Relaxed structures: AuInTe2

In AuInTe2 at 2 GPa, every In atom was replaced by Al, Sc or Fe. Each began in the structure of AuInTe2, and the atoms and the lattice relaxed at 2 GPa within its symmetry.

AuInTe2 (P-6m2), at 2 GPa, relaxed in LDA (VASP):
{"group": "P-6m2", "cell": {"a": 4.577, "c": 20.46}, "sites": [["Au", "1f", "2/3", "1/3", 0.5], ["Au", "2i", "2/3", "1/3", 0.1438], ["In", "1a", 0, 0, 0], ["In", "2g", 0, 0, 0.3583], ["Te", "1b", 0, 0, 0.5], ["Te", "1e", "2/3", "1/3", 0], ["Te", "2h", "1/3", "2/3", 0.1446], ["Te", "2h", "1/3", "2/3", 0.2999]]}

AuAlTe2 (P-6m2), at 2 GPa, relaxed in LDA (VASP):
{"group": "P-6m2", "cell": {"a": 4.43, "c": 19.404}, "sites": [["Al", "1a", 0, 0, 0], ["Al", "2g", 0, 0, 0.3611], ["Au", "1f", "2/3", "1/3", 0.5], ["Au", "2i", "2/3", "1/3", 0.1711], ["Te", "1b", 0, 0, 0.5], ["Te", "1e", "2/3", "1/3", 0], ["Te", "2h", "1/3", "2/3", 0.1366], ["Te", "2h", "1/3", "2/3", 0.3141]]}

AuScTe2 (P-6m2), at 2 GPa, relaxed in LDA (VASP):
{"group": "P-6m2", "cell": {"a": 4.54, "c": 20.043}, "sites": [["Au", "1f", "2/3", "1/3", 0.5], ["Au", "2i", "2/3", "1/3", 0.1371], ["Sc", "1a", 0, 0, 0], ["Sc", "2g", 0, 0, 0.3648], ["Te", "1b", 0, 0, 0.5], ["Te", "1e", "2/3", "1/3", 0], ["Te", "2h", "1/3", "2/3", 0.1519], ["Te", "2h", "1/3", "2/3", 0.3207]]}

AuFeTe2 (P-6m2), at 2 GPa, spin-polarized, relaxed in LDA (VASP):
{"group": "P-6m2", "cell": {"a": 4.347, "c": 18.628}, "sites": [["Au", "1f", "2/3", "1/3", 0.5], ["Au", "2i", "2/3", "1/3", 0.1457], ["Fe", "1a", 0, 0, 0], ["Fe", "2g", 0, 0, 0.3664], ["Te", "1b", 0, 0, 0.5], ["Te", "1e", "2/3", "1/3", 0], ["Te", "2h", "1/3", "2/3", 0.1851], ["Te", "2h", "1/3", "2/3", 0.3381]]}
